Relaxed structures: TaSiC2

In TaSiC2, one Si atom in 7 was replaced by B, Al or P. All runs used one cell of 28 atoms, in which the atoms and the lattice relaxed.

B substituting for Si in TaSiC2 (R3m), 1 in 7, relaxed in PBE (GPAW) (doubtful):
{"group": "R3", "cell": {"a": 8.452, "c": 16.545}, "sites": [["B", "3a", 0, 0, 0.1303], ["C", "3a", 0, 0, 0.0167], ["C", "3a", 0, 0, 0.4911], ["C", "9b", 0.0438, 0.824, 0.1568], ["C", "9b", 0.0473, 0.8091, 0.675], ["C", "9b", 0.1432, 0.4295, 0.0078], ["C", "9b", 0.1451, 0.4273, 0.4922], ["Si", "9b", 0.0524, 0.8093, 0.7942], ["Si", "9b", 0.1416, 0.4235, 0.1265], ["Ta", "3a", 0, 0, 0.6219], ["Ta", "9b", 0.0472, 0.8089, 0.2867], ["Ta", "9b", 0.1473, 0.4338, 0.624]]}

Al substituting for Si in TaSiC2 (R3m), 1 in 7, relaxed in PBE (GPAW):
{"group": "R3", "cell": {"a": 8.574, "c": 16.592}, "sites": [["Al", "3a", 0, 0, 0.1282], ["C", "3a", 0, 0, 0.0017], ["C", "3a", 0, 0, 0.4917], ["C", "9b", 0.0466, 0.8101, 0.6755], ["C", "9b", 0.0509, 0.7984, 0.1612], ["C", "9b", 0.1403, 0.4299, 0.4921], ["C", "9b", 0.1431, 0.4282, 0.0077], ["Si", "9b", 0.0436, 0.8073, 0.7938], ["Si", "9b", 0.1439, 0.43, 0.1268], ["Ta", "3a", 0, 0, 0.6222], ["Ta", "9b", 0.0485, 0.8089, 0.2892], ["Ta", "9b", 0.1418, 0.4266, 0.6225]]}

P substituting for Si in TaSiC2 (R3m), 1 in 7, relaxed in PBE (GPAW):
{"group": "R3", "cell": {"a": 8.446, "c": 16.81}, "sites": [["C", "3a", 0, 0, 0.5082], ["C", "3a", 0, 0, 0.9844], ["C", "9b", 0.0487, 0.2386, 0.657], ["C", "9b", 0.0512, 0.2394, 0.1749], ["C", "9b", 0.1432, 0.7161, 0.9906], ["C", "9b", 0.1502, 0.7118, 0.5088], ["P", "3a", 0, 0, 0.8755], ["Si", "9b", 0.0473, 0.2389, 0.5408], ["Si", "9b", 0.1458, 0.7181, 0.8742], ["Ta", "3a", 0, 0, 0.3776], ["Ta", "9b", 0.047, 0.2356, 0.0447], ["Ta", "9b", 0.1434, 0.7151, 0.3771]]}
